Relaxed structures: GeSiC2

Hydrostatic pressure was applied to GeSiC2. The atoms and the lattice relaxed at each pressure.

GeSiC2 (P-6m2), relaxed in rev-vdW-DF2 (Quantum ESPRESSO):
{"group": "P-6m2", "cell": {"a": 3.168, "c": 6.897}, "sites": [["C", "1b", 0, 0, 0.5], ["C", "1c", "1/3", "2/3", 0], ["Ge", "1a", 0, 0, 0], ["Si", "1f", "2/3", "1/3", 0.5]]}

GeSiC2 (P-6m2), at 1.5 GPa, relaxed in rev-vdW-DF2 (Quantum ESPRESSO):
{"group": "P-6m2", "cell": {"a": 3.161, "c": 6.605}, "sites": [["C", "1b", 0, 0, 0.5], ["C", "1c", "1/3", "2/3", 0], ["Ge", "1a", 0, 0, 0], ["Si", "1f", "2/3", "1/3", 0.5]]}

GeSiC2 (P-6m2), at 3 GPa, relaxed in rev-vdW-DF2 (Quantum ESPRESSO):
{"group": "P-6m2", "cell": {"a": 3.156, "c": 6.402}, "sites": [["C", "1b", 0, 0, 0.5], ["C", "1c", "1/3", "2/3", 0], ["Ge", "1a", 0, 0, 0], ["Si", "1f", "2/3", "1/3", 0.5]]}

GeSiC2 (P-6m2), at 6 GPa, relaxed in r2SCAN+D3(BJ) (VASP):
{"group": "P-6m2", "cell": {"a": 3.124, "c": 6.19}, "sites": [["C", "1b", 0, 0, 0.5], ["C", "1c", "1/3", "2/3", 0], ["Ge", "1a", 0, 0, 0], ["Si", "1f", "2/3", "1/3", 0.5]]}
